Relaxed structures: CrFeRh14

In CrFeRh14, one Rh atom in 28 (site 2 of 5) was replaced by Cu, Ru or Pt. All runs used one cell of 32 atoms, in which the atoms and the lattice relaxed.

CrFeRh14 (P4/mmm), spin-polarized, relaxed in r2SCAN (doubtful):
{"group": "P4/mmm", "cell": {"a": 5.361, "c": 7.582}, "sites": [["Cr", "1a", 0, 0, 0], ["Fe", "1c", 0.5, 0.5, 0], ["Rh", "1b", 0, 0, 0.5], ["Rh", "1d", 0.5, 0.5, 0.5], ["Rh", "2e", 0, 0.5, 0.5], ["Rh", "2f", 0, 0.5, 0], ["Rh", "8r", 0.2497, 0.2497, 0.2478]]}

CrFeRh14 (P4/mmm), spin-polarized, relaxed in PBEsol:
{"group": "P4/mmm", "cell": {"a": 5.321, "c": 7.502}, "sites": [["Cr", "1a", 0, 0, 0], ["Fe", "1c", 0.5, 0.5, 0], ["Rh", "1b", 0, 0, 0.5], ["Rh", "1d", 0.5, 0.5, 0.5], ["Rh", "2e", 0, 0.5, 0.5], ["Rh", "2f", 0, 0.5, 0], ["Rh", "8r", 0.249, 0.249, 0.2454]]}

Cu substituting for Rh (site 2 of 5) in CrFeRh14 (P4/mmm), 1 in 28, spin-polarized, relaxed in r2SCAN:
{"group": "I4/mmm", "cell": {"a": 7.571, "c": 15.134}, "sites": [["Cr", "4d", 0, 0.5, 0.25], ["Cu", "2b", 0, 0, 0.5], ["Fe", "4e", 0, 0, 0.2507], ["Rh", "2a", 0, 0, 0], ["Rh", "4c", 0, 0.5, 0], ["Rh", "8f", 0.25, 0.25, 0.25], ["Rh", "8h", 0.2497, 0.2497, 0.5], ["Rh", "16n", 0, 0.2503, 0.1266], ["Rh", "16n", 0, 0.2509, 0.374]]}

Cu substituting for Rh (site 2 of 5) in CrFeRh14 (P4/mmm), 1 in 28, spin-polarized, relaxed in PBEsol:
{"group": "I4/mmm", "cell": {"a": 7.512, "c": 14.985}, "sites": [["Cr", "4d", 0, 0.5, 0.25], ["Cu", "2b", 0, 0, 0.5], ["Fe", "4e", 0, 0, 0.2508], ["Rh", "2a", 0, 0, 0], ["Rh", "4c", 0, 0.5, 0], ["Rh", "8f", 0.25, 0.25, 0.25], ["Rh", "8h", 0.2497, 0.2497, 0.5], ["Rh", "16n", 0, 0.2508, 0.1277], ["Rh", "16n", 0, 0.252, 0.3727]]}

Ru substituting for Rh (site 2 of 5) in CrFeRh14 (P4/mmm), 1 in 28, spin-polarized, relaxed in r2SCAN:
{"group": "I4/mmm", "cell": {"a": 7.58, "c": 15.174}, "sites": [["Cr", "4d", 0, 0.5, 0.25], ["Fe", "4e", 0, 0, 0.2498], ["Rh", "2a", 0, 0, 0], ["Rh", "4c", 0, 0.5, 0], ["Rh", "8f", 0.25, 0.25, 0.25], ["Rh", "8h", 0.2493, 0.2493, 0.5], ["Rh", "16n", 0, 0.2488, 0.3747], ["Rh", "16n", 0, 0.2506, 0.1258], ["Ru", "2b", 0, 0, 0.5]]}

Ru substituting for Rh (site 2 of 5) in CrFeRh14 (P4/mmm), 1 in 28, spin-polarized, relaxed in PBEsol:
{"group": "I4/mmm", "cell": {"a": 7.523, "c": 15.017}, "sites": [["Cr", "4d", 0, 0.5, 0.25], ["Fe", "4e", 0, 0, 0.2494], ["Rh", "2a", 0, 0, 0], ["Rh", "4c", 0, 0.5, 0], ["Rh", "8f", 0.25, 0.25, 0.25], ["Rh", "8h", 0.2493, 0.2493, 0.5], ["Rh", "16n", 0, 0.2493, 0.3735], ["Rh", "16n", 0, 0.2515, 0.1272], ["Ru", "2b", 0, 0, 0.5]]}

Pt substituting for Rh (site 2 of 5) in CrFeRh14 (P4/mmm), 1 in 28, spin-polarized, relaxed in r2SCAN (doubtful):
{"group": "I4/mmm", "cell": {"a": 7.591, "c": 15.18}, "sites": [["Cr", "4d", 0, 0.5, 0.25], ["Fe", "4e", 0, 0, 0.25], ["Pt", "2b", 0, 0, 0.5], ["Rh", "2a", 0, 0, 0], ["Rh", "4c", 0, 0.5, 0], ["Rh", "8f", 0.25, 0.25, 0.25], ["Rh", "8h", 0.2487, 0.2487, 0], ["Rh", "16n", 0, 0.2499, 0.1263], ["Rh", "16n", 0, 0.252, 0.3729]]}

Pt substituting for Rh (site 2 of 5) in CrFeRh14 (P4/mmm), 1 in 28, spin-polarized, relaxed in PBEsol:
{"group": "I4/mmm", "cell": {"a": 7.535, "c": 15.018}, "sites": [["Cr", "4d", 0, 0.5, 0.25], ["Fe", "4e", 0, 0, 0.2501], ["Pt", "2b", 0, 0, 0.5], ["Rh", "2a", 0, 0, 0], ["Rh", "4c", 0, 0.5, 0], ["Rh", "8f", 0.25, 0.25, 0.25], ["Rh", "8h", 0.2488, 0.2488, 0], ["Rh", "16n", 0, 0.2504, 0.1274], ["Rh", "16n", 0, 0.253, 0.3718]]}
